Relaxed structures: PtFe

In PtFe, every Pt atom was replaced by Ni, Ga, Pd or Hg. Each began in the structure of PtFe, and the atoms and the lattice relaxed within its symmetry.

PtFe (P4/mmm), spin-polarized, not the ground state, relaxed in WC (GPAW):
{"group": "P4/mmm", "cell": {"a": 2.713, "c": 3.67}, "sites": [["Fe", "1a", 0, 0, 0], ["Pt", "1d", 0.5, 0.5, 0.5]]}

PtFe (P4/mmm), spin-polarized, not the ground state, relaxed in GAM (VASP):
{"group": "P4/mmm", "cell": {"a": 2.794, "c": 3.683}, "sites": [["Fe", "1a", 0, 0, 0], ["Pt", "1d", 0.5, 0.5, 0.5]]}

PtFe (P4/mmm), spin-polarized, not the ground state, relaxed in LAK (VASP):
{"group": "P4/mmm", "cell": {"a": 2.825, "c": 3.635}, "sites": [["Fe", "1a", 0, 0, 0], ["Pt", "1d", 0.5, 0.5, 0.5]]}

NiFe (P4/mmm), spin-polarized, not the ground state, relaxed in PBEsol (VASP):
{"group": "P4/mmm", "cell": {"a": 2.455, "c": 3.518}, "sites": [["Fe", "1a", 0, 0, 0], ["Ni", "1d", 0.5, 0.5, 0.5]]}

NiFe (P4/mmm), spin-polarized, not the ground state, relaxed in GAM (VASP):
{"group": "P4/mmm", "cell": {"a": 2.584, "c": 3.506}, "sites": [["Fe", "1a", 0, 0, 0], ["Ni", "1d", 0.5, 0.5, 0.5]]}

NiFe (P4/mmm), spin-polarized, not the ground state, relaxed in LAK (VASP) (doubtful: it relaxed to a cell whose proportions differ from the given one's by over 8%):
{"group": "P4/mmm", "cell": {"a": 2.638, "c": 3.426}, "sites": [["Fe", "1a", 0, 0, 0], ["Ni", "1d", 0.5, 0.5, 0.5]]}

PdFe (P4/mmm), spin-polarized, not the ground state, relaxed in PBEsol (VASP):
{"group": "P4/mmm", "cell": {"a": 2.68, "c": 3.654}, "sites": [["Fe", "1a", 0, 0, 0], ["Pd", "1d", 0.5, 0.5, 0.5]]}

PdFe (P4/mmm), spin-polarized, not the ground state, relaxed in GAM (VASP):
{"group": "P4/mmm", "cell": {"a": 2.81, "c": 3.696}, "sites": [["Fe", "1a", 0, 0, 0], ["Pd", "1d", 0.5, 0.5, 0.5]]}

PdFe (P4/mmm), spin-polarized, not the ground state, relaxed in LAK (VASP):
{"group": "P4/mmm", "cell": {"a": 2.856, "c": 3.616}, "sites": [["Fe", "1a", 0, 0, 0], ["Pd", "1d", 0.5, 0.5, 0.5]]}

HgFe (P4/mmm), spin-polarized, not the ground state, unstable to distortion according to a learned potential, relaxed in WC (GPAW):
{"group": "P4/mmm", "cell": {"a": 3.075, "c": 3.396}, "sites": [["Fe", "1a", 0, 0, 0], ["Hg", "1d", 0.5, 0.5, 0.5]]}

HgFe (P4/mmm), held on the lattice of PtFe, spin-polarized, relaxed in PBEsol (VASP):
{"group": "P4/mmm", "cell": {"a": 2.7, "c": 3.653}, "sites": [["Fe", "1a", 0, 0, 0], ["Hg", "1d", 0.5, 0.5, 0.5]]}

HgFe (P4/mmm), held on the lattice of PtFe, spin-polarized, relaxed in GAM (VASP):
{"group": "P4/mmm", "cell": {"a": 2.794, "c": 3.684}, "sites": [["Fe", "1a", 0, 0, 0], ["Hg", "1d", 0.5, 0.5, 0.5]]}

HgFe (P4/mmm), held on the lattice of PtFe, spin-polarized, relaxed in LAK (VASP):
{"group": "P4/mmm", "cell": {"a": 2.825, "c": 3.635}, "sites": [["Fe", "1a", 0, 0, 0], ["Hg", "1d", 0.5, 0.5, 0.5]]}
